Relaxed structures: Y4GeBiSe2

In Y4GeBiSe2, one Bi atom in 4 was replaced by P, Sn or Pb. All runs used one cell of 32 atoms, in which the atoms and the lattice relaxed.

Y4GeBiSe2 (P2/m), relaxed in HSE06:
{"group": "P2/m", "cell": {"a": 7.229, "b": 4.201, "c": 7.339, "beta": 109.5}, "sites": [["Bi", "1f", 0, 0.5, 0.5], ["Ge", "1a", 0, 0, 0], ["Se", "1e", 0.5, 0.5, 0], ["Se", "1g", 0.5, 0, 0.5], ["Y", "2m", 0.2514, 0, 0.767], ["Y", "2n", 0.2422, 0.5, 0.2337]]}

Y4GeBiSe2 (P2/m), relaxed in HISS:
{"group": "P2/m", "cell": {"a": 7.23, "b": 4.201, "c": 7.337, "beta": 109.52}, "sites": [["Bi", "1f", 0, 0.5, 0.5], ["Ge", "1a", 0, 0, 0], ["Se", "1e", 0.5, 0.5, 0], ["Se", "1g", 0.5, 0, 0.5], ["Y", "2m", 0.2503, 0, 0.7668], ["Y", "2n", 0.2412, 0.5, 0.2332]]}

P substituting for Bi in Y4GeBiSe2 (P2/m), 1 in 4, relaxed in r2SCAN:
{"group": "C2/m", "cell": {"a": 14.454, "b": 16.737, "c": 8.37, "beta": 124.97}, "sites": [["Bi", "2c", 0, 0, 0.5], ["Bi", "4h", 0, 0.2494, 0.5], ["Ge", "8j", 0.2489, 0.3753, 0.9964], ["P", "2d", 0, 0.5, 0.5], ["Se", "2a", 0, 0, 0], ["Se", "2b", 0, 0.5, 0], ["Se", "4g", 0, 0.2545, 0], ["Se", "8j", 0.2493, 0.3756, 0.4995], ["Y", "4i", 0.24, 0.5, 0.7489], ["Y", "4i", 0.2449, 0.5, 0.2309], ["Y", "8j", 0.0061, 0.3827, 0.7493], ["Y", "8j", 0.0086, 0.1253, 0.771], ["Y", "8j", 0.2445, 0.2509, 0.2324]]}

P substituting for Bi in Y4GeBiSe2 (P2/m), 1 in 4, relaxed in PBEsol:
{"group": "C2/m", "cell": {"a": 14.236, "b": 16.524, "c": 8.249, "beta": 124.86}, "sites": [["Bi", "2c", 0, 0, 0.5], ["Bi", "4h", 0, 0.2493, 0.5], ["Ge", "8j", 0.2491, 0.3753, 0.9969], ["P", "2d", 0, 0.5, 0.5], ["Se", "2a", 0, 0, 0], ["Se", "2b", 0, 0.5, 0], ["Se", "4g", 0, 0.2555, 0], ["Se", "8j", 0.2496, 0.3755, 0.4998], ["Y", "4i", 0.2409, 0.5, 0.7478], ["Y", "4i", 0.2441, 0.5, 0.233], ["Y", "8j", 0.0047, 0.3829, 0.7494], ["Y", "8j", 0.0067, 0.1255, 0.7712], ["Y", "8j", 0.2437, 0.2508, 0.2343]]}

P substituting for Bi in Y4GeBiSe2 (P2/m), 1 in 4, relaxed in HSE06:
{"group": "C2/m", "cell": {"a": 14.405, "b": 16.703, "c": 8.343, "beta": 124.9}, "sites": [["Bi", "2c", 0, 0, 0.5], ["Bi", "4h", 0, 0.2494, 0.5], ["Ge", "8j", 0.2488, 0.3753, 0.9963], ["P", "2d", 0, 0.5, 0.5], ["Se", "2a", 0, 0, 0], ["Se", "2b", 0, 0.5, 0], ["Se", "4g", 0, 0.2546, 0], ["Se", "8j", 0.2494, 0.3756, 0.4995], ["Y", "4i", 0.2399, 0.5, 0.7485], ["Y", "4i", 0.2448, 0.5, 0.2311], ["Y", "8j", 0.0058, 0.3828, 0.7489], ["Y", "8j", 0.0084, 0.1254, 0.7708], ["Y", "8j", 0.2444, 0.2509, 0.2326]]}

P substituting for Bi in Y4GeBiSe2 (P2/m), 1 in 4, relaxed in HISS:
{"group": "C2/m", "cell": {"a": 14.406, "b": 16.701, "c": 8.343, "beta": 124.9}, "sites": [["Bi", "2c", 0, 0, 0.5], ["Bi", "4h", 0, 0.2494, 0.5], ["Ge", "8j", 0.2488, 0.3753, 0.9961], ["P", "2d", 0, 0.5, 0.5], ["Se", "2a", 0, 0, 0], ["Se", "2b", 0, 0.5, 0], ["Se", "4g", 0, 0.2543, 0], ["Se", "8j", 0.2492, 0.3756, 0.4994], ["Y", "4i", 0.2397, 0.5, 0.749], ["Y", "4i", 0.2451, 0.5, 0.2305], ["Y", "8j", 0.0062, 0.3827, 0.749], ["Y", "8j", 0.0089, 0.1253, 0.7706], ["Y", "8j", 0.2447, 0.251, 0.2321]]}

Sn substituting for Bi in Y4GeBiSe2 (P2/m), 1 in 4, relaxed in r2SCAN:
{"group": "C2/m", "cell": {"a": 14.528, "b": 16.844, "c": 8.431, "beta": 124.87}, "sites": [["Bi", "2c", 0, 0, 0.5], ["Bi", "4h", 0, 0.2499, 0.5], ["Ge", "8j", 0.2498, 0.1251, 0.0003], ["Se", "2a", 0, 0, 0], ["Se", "2b", 0, 0.5, 0], ["Se", "4g", 0, 0.2511, 0], ["Se", "8j", 0.249, 0.1254, 0.5001], ["Sn", "2d", 0, 0.5, 0.5], ["Y", "4i", 0.2458, 0.5, 0.2321], ["Y", "4i", 0.2499, 0, 0.2407], ["Y", "8j", 0.0062, 0.3776, 0.7603], ["Y", "8j", 0.0084, 0.1253, 0.7677], ["Y", "8j", 0.2458, 0.2505, 0.233]]}

Sn substituting for Bi in Y4GeBiSe2 (P2/m), 1 in 4, relaxed in PBEsol:
{"group": "C2/m", "cell": {"a": 14.308, "b": 16.61, "c": 8.309, "beta": 124.81}, "sites": [["Bi", "2c", 0, 0, 0.5], ["Bi", "4h", 0, 0.2501, 0.5], ["Ge", "8j", 0.25, 0.375, 0.9994], ["Se", "2a", 0, 0, 0], ["Se", "2b", 0, 0.5, 0], ["Se", "4g", 0, 0.2515, 0], ["Se", "8j", 0.249, 0.1253, 0.4999], ["Sn", "2d", 0, 0.5, 0.5], ["Y", "4i", 0.2448, 0.5, 0.2339], ["Y", "4i", 0.2482, 0, 0.2415], ["Y", "8j", 0.0044, 0.3773, 0.7614], ["Y", "8j", 0.0067, 0.1255, 0.768], ["Y", "8j", 0.2448, 0.2505, 0.2348]]}

Sn substituting for Bi in Y4GeBiSe2 (P2/m), 1 in 4, relaxed in HSE06:
{"group": "C2/m", "cell": {"a": 14.475, "b": 16.815, "c": 8.404, "beta": 124.78}, "sites": [["Bi", "2c", 0, 0, 0.5], ["Bi", "4h", 0, 0.2499, 0.5], ["Ge", "8j", 0.2498, 0.1251, 0.0003], ["Se", "2a", 0, 0, 0], ["Se", "2b", 0, 0.5, 0], ["Se", "4g", 0, 0.2512, 0], ["Se", "8j", 0.2489, 0.1254, 0.5001], ["Sn", "2d", 0, 0.5, 0.5], ["Y", "4i", 0.2459, 0.5, 0.2324], ["Y", "4i", 0.2498, 0, 0.2408], ["Y", "8j", 0.0059, 0.3775, 0.7601], ["Y", "8j", 0.0082, 0.1254, 0.7674], ["Y", "8j", 0.2458, 0.2505, 0.2332]]}

Sn substituting for Bi in Y4GeBiSe2 (P2/m), 1 in 4, relaxed in HISS:
{"group": "C2/m", "cell": {"a": 14.476, "b": 16.819, "c": 8.404, "beta": 124.77}, "sites": [["Bi", "2c", 0, 0, 0.5], ["Bi", "4h", 0, 0.2498, 0.5], ["Ge", "8j", 0.2498, 0.1251, 0.0002], ["Se", "2a", 0, 0, 0], ["Se", "2b", 0, 0.5, 0], ["Se", "4g", 0, 0.2511, 0], ["Se", "8j", 0.2488, 0.1254, 0.5], ["Sn", "2d", 0, 0.5, 0.5], ["Y", "4i", 0.2462, 0.5, 0.232], ["Y", "4i", 0.2497, 0.5, 0.7596], ["Y", "8j", 0.0065, 0.3776, 0.7598], ["Y", "8j", 0.0087, 0.1253, 0.7672], ["Y", "8j", 0.2461, 0.2505, 0.2327]]}

Pb substituting for Bi in Y4GeBiSe2 (P2/m), 1 in 4, relaxed in r2SCAN:
{"group": "C2/m", "cell": {"a": 14.53, "b": 16.852, "c": 8.435, "beta": 124.83}, "sites": [["Bi", "2c", 0, 0, 0.5], ["Bi", "4h", 0, 0.2499, 0.5], ["Ge", "8j", 0.2497, 0.1251, 0], ["Pb", "2d", 0, 0.5, 0.5], ["Se", "2a", 0, 0, 0], ["Se", "2b", 0, 0.5, 0], ["Se", "4g", 0, 0.2508, 0], ["Se", "8j", 0.249, 0.1254, 0.5], ["Y", "4i", 0.2459, 0.5, 0.2325], ["Y", "4i", 0.2486, 0, 0.2388], ["Y", "8j", 0.0065, 0.3768, 0.7621], ["Y", "8j", 0.0084, 0.1253, 0.7673], ["Y", "8j", 0.2459, 0.2504, 0.2331]]}

Pb substituting for Bi in Y4GeBiSe2 (P2/m), 1 in 4, relaxed in PBEsol:
{"group": "C2/m", "cell": {"a": 14.311, "b": 16.619, "c": 8.315, "beta": 124.76}, "sites": [["Bi", "2c", 0, 0, 0.5], ["Bi", "4h", 0, 0.2502, 0.5], ["Ge", "8j", 0.2499, 0.125, 0.0003], ["Pb", "2d", 0, 0.5, 0.5], ["Se", "2a", 0, 0, 0], ["Se", "2b", 0, 0.5, 0], ["Se", "4g", 0, 0.251, 0], ["Se", "8j", 0.249, 0.1253, 0.4998], ["Y", "4i", 0.2449, 0.5, 0.2342], ["Y", "4i", 0.2466, 0, 0.2394], ["Y", "8j", 0.0047, 0.3764, 0.7636], ["Y", "8j", 0.0066, 0.1254, 0.7676], ["Y", "8j", 0.2449, 0.2504, 0.2349]]}

Pb substituting for Bi in Y4GeBiSe2 (P2/m), 1 in 4, relaxed in HSE06:
{"group": "C2/m", "cell": {"a": 14.478, "b": 16.824, "c": 8.409, "beta": 124.74}, "sites": [["Bi", "2c", 0, 0, 0.5], ["Bi", "4h", 0, 0.25, 0.5], ["Ge", "8j", 0.2497, 0.1251, 0.9999], ["Pb", "2d", 0, 0.5, 0.5], ["Se", "2a", 0, 0, 0], ["Se", "2b", 0, 0.5, 0], ["Se", "4g", 0, 0.2508, 0], ["Se", "8j", 0.2489, 0.1254, 0.4999], ["Y", "4i", 0.2459, 0.5, 0.2329], ["Y", "4i", 0.2485, 0, 0.239], ["Y", "8j", 0.0063, 0.3768, 0.7619], ["Y", "8j", 0.0082, 0.1253, 0.767], ["Y", "8j", 0.2459, 0.2504, 0.2334]]}

Pb substituting for Bi in Y4GeBiSe2 (P2/m), 1 in 4, relaxed in HISS:
{"group": "C2/m", "cell": {"a": 14.479, "b": 16.828, "c": 8.408, "beta": 124.73}, "sites": [["Bi", "2c", 0, 0, 0.5], ["Bi", "4h", 0, 0.2499, 0.5], ["Ge", "8j", 0.2497, 0.1252, 0.9998], ["Pb", "2d", 0, 0.5, 0.5], ["Se", "2a", 0, 0, 0], ["Se", "2b", 0, 0.5, 0], ["Se", "4g", 0, 0.2508, 0], ["Se", "8j", 0.2488, 0.1255, 0.4999], ["Y", "4i", 0.2462, 0.5, 0.2324], ["Y", "4i", 0.2491, 0, 0.2386], ["Y", "8j", 0.0069, 0.3769, 0.7615], ["Y", "8j", 0.0086, 0.1253, 0.7668], ["Y", "8j", 0.2462, 0.2504, 0.2329]]}
